Relaxed structures: Sr2PdO3

In Sr2PdO3, every Sr atom was replaced by Ba or Pb. Each began in the structure of Sr2PdO3, and the atoms and the lattice relaxed within its symmetry.

Pb2PdO3 (Immm), unstable to distortion according to a learned potential, relaxed in r2SCAN (VASP):
{"group": "Immm", "cell": {"a": 3.582, "b": 4.044, "c": 12.964}, "sites": [["O", "2d", 0, 0.5, 0], ["O", "4i", 0, 0, 0.1584], ["Pb", "4i", 0, 0, 0.3514], ["Pd", "2a", 0, 0, 0]]}

Pb2PdO3 (Immm), unstable to distortion according to a learned potential, relaxed in PBEsol (GPAW):
{"group": "Immm", "cell": {"a": 3.532, "b": 4.031, "c": 12.888}, "sites": [["O", "2d", 0, 0.5, 0], ["O", "4i", 0, 0, 0.1586], ["Pb", "4i", 0, 0, 0.3515], ["Pd", "2a", 0, 0, 0]]}

Ba2PdO3 (Immm), held on the lattice of Sr2PdO3, relaxed in r2SCAN (VASP):
{"group": "Immm", "cell": {"a": 3.54, "b": 4.005, "c": 12.824}, "sites": [["Ba", "4i", 0, 0, 0.3523], ["O", "2d", 0, 0.5, 0], ["O", "4i", 0, 0, 0.1566], ["Pd", "2a", 0, 0, 0]]}

Ba2PdO3 (Immm), held on the lattice of Sr2PdO3, relaxed in PBEsol (GPAW):
{"group": "Immm", "cell": {"a": 3.518, "b": 3.981, "c": 12.722}, "sites": [["Ba", "4i", 0, 0, 0.3525], ["O", "2d", 0, 0.5, 0], ["O", "4i", 0, 0, 0.157], ["Pd", "2a", 0, 0, 0]]}
